Cubic LiHfRhSn from first principles

LiHfRhSn was derived from LiHfRhSi (F-43m) by replacing Si by Sn.

Method
r2SCAN: meta-GGA DFT (VASP), gave the structure
HSE06: hybrid DFT (VASP), at the r2SCAN geometry

Computing times, on virtual CPUs of a shared Intel Xeon server
Method | k-points | One run
r2SCAN (VASP) | 8×8×8 | not given
SCAN (VASP) | 8×8×8 | not given
HSE06 (VASP) | 4×4×4 | not given
RPA@r2SCAN (VASP) | n/a | not given
PBEsol+DMFT (w2dynamics) | 16×16×16 | 3.6 min on 8 CPUs
One run is the wall time to compute the 4-atom cell from scratch, at fixed geometry with those k-points, plus any analysis of its bands, orbitals and charges, which differs between methods. The RPA's time for a cell covers about twenty starts of its program, on the primitive cell and several k-meshes, which count as one run. DMFT's k-points and times are for primitive cells, which can have fewer atoms, and one run covers its bands and all the iterations of its loop.

A mobility here is the drift mobility that phonons alone allow, with no impurities, defects or alloy disorder; a Hall mobility can be 0.6 to 2 times that. It is from the Boltzmann equation at the r2SCAN geometry, with bands fitted to a separate HSE06 run and spin–orbit coupling added. The phonons and couplings are PBEsol's, as the program for them takes no meta-GGA. The phonons are adjusted to match the speeds of sound and zone-centre vibrations of r2SCAN (VASP), and PBEsol's permittivity is lowered by a rule tuned to measured ones. In tests with r2SCAN the mobility was 0.7 to 1.2 times the highest measured one for the purest crystals (Si, Ge, GaAs and InP). Across 33 crystals this ratio was typically 1.3, as it was with PBEsol, and between 0.8 and 5 in four cases out of five. A change of under about 10% can be numerical.

Structure
The crystal is cubic (F-43m). Its primitive cell in JSON:
{"lattice_angstrom": [[0.0, 3.1999, 3.1999], [3.1999, 0.0, 3.1999], [3.1999, 3.1999, 0.0]], "species": ["Li", "Sn", "Rh", "Hf"], "fractional": [[0.0, 0.0, 0.0], [0.25, 0.25, 0.25], [0.5, 0.5, 0.5], [0.75, 0.75, 0.75]]}

Stability
At 0 K, r2SCAN finds no imaginary vibration at the zone centre. The RPA's numerical error is about 5 meV per atom in a crystal with a clear gap and 15 in one without, or at times three times that, so it doesn't resolve smaller differences. In RPA@r2SCAN (VASP), at the r2SCAN geometry, this crystal's formation energy from the elements is −0.778 eV/atom.

Properties
Method | Band gap (eV) | Formation energy (eV/atom) | Volume per atom (Å³) | Electron mobility at 300 K (mean over directions), in cm²/(V s)
r2SCAN | 1.51 | −0.788 | 16.38 | 12.8
HSE06 | 1.78 | n/a | n/a | n/a

In r2SCAN the gap is indirect; the valence edge is mainly Hf d; the conduction edge is mainly Rh d and Hf d. Dynamical mean-field theory (PBEsol+DMFT in w2dynamics; U = 4.5 eV and J = 0.67 eV on Rh d) describes the paramagnet at 600 K. Such results depend on U and J, and a gap is typically 0.6 eV off. The paramagnet is an insulator, whose states are 23% Rh d just below the gap and 28% just above. It has a gap of about 1.3 eV and no large unscreened d moment.